Relaxed structures: WZrS2Te2

In WZrS2Te2, one Te atom in 8 was replaced by As, Se or Sb. All runs used one cell of 24 atoms, in which the atoms and the lattice relaxed.

WZrS2Te2 (P-6m2), relaxed in rVV10:
{"group": "P-6m2", "cell": {"a": 3.597, "c": 13.127}, "sites": [["S", "2h", "1/3", "2/3", 0.1205], ["Te", "2i", "2/3", "1/3", 0.3603], ["W", "1d", "1/3", "2/3", 0.5], ["Zr", "1e", "2/3", "1/3", 0]]}

As substituting for Te in WZrS2Te2 (P-6m2), 1 in 8, relaxed in rVV10:
{"group": "P3m1", "cell": {"a": 7.173, "c": 12.995}, "sites": [["As", "1a", 0, 0, 0.3651], ["S", "1b", "1/3", "2/3", 0.1222], ["S", "1b", "1/3", "2/3", 0.8785], ["S", "3d", 0.3309, 0.1655, 0.8812], ["S", "3d", 0.3355, 0.1678, 0.1249], ["Te", "1a", 0, 0, 0.6488], ["Te", "3d", 0.5008, 0.0015, 0.6348], ["Te", "3d", 0.5017, 0.0034, 0.3572], ["W", "1b", "1/3", "2/3", 0.4956], ["W", "3d", 0.3094, 0.1547, 0.4954], ["Zr", "1a", 0, 0, 0.0094], ["Zr", "3d", 0.5, 0.0001, 0]]}

Se substituting for Te in WZrS2Te2 (P-6m2), 1 in 8, relaxed in rVV10:
{"group": "P3m1", "cell": {"a": 7.165, "c": 13.08}, "sites": [["S", "1b", "1/3", "2/3", 0.1195], ["S", "1b", "1/3", "2/3", 0.8772], ["S", "3d", 0.3299, 0.1649, 0.8806], ["S", "3d", 0.3366, 0.1683, 0.1231], ["Se", "1a", 0, 0, 0.3725], ["Te", "1a", 0, 0, 0.6436], ["Te", "3d", 0.5006, 0.0012, 0.3577], ["Te", "3d", 0.5006, 0.0013, 0.6365], ["W", "1b", "1/3", "2/3", 0.497], ["W", "3d", 0.3231, 0.1615, 0.4974], ["Zr", "1a", 0, 0, 0.0104], ["Zr", "3d", 0.5, 0, 0.998]]}

Sb substituting for Te in WZrS2Te2 (P-6m2), 1 in 8, relaxed in rVV10:
{"group": "P3m1", "cell": {"a": 7.172, "c": 13.13}, "sites": [["S", "1b", "1/3", "2/3", 0.1244], ["S", "1b", "1/3", "2/3", 0.8824], ["S", "3d", 0.3299, 0.1649, 0.1204], ["S", "3d", 0.3375, 0.1688, 0.8793], ["Sb", "1a", 0, 0, 0.3433], ["Te", "1a", 0, 0, 0.6496], ["Te", "3d", 0.5006, 0.0011, 0.3623], ["Te", "3d", 0.5015, 0.003, 0.6373], ["W", "1b", "1/3", "2/3", 0.5004], ["W", "3d", 0.31, 0.155, 0.4997], ["Zr", "1a", 0, 0, 0.9904], ["Zr", "3d", 0.5, 0, 0.0043]]}
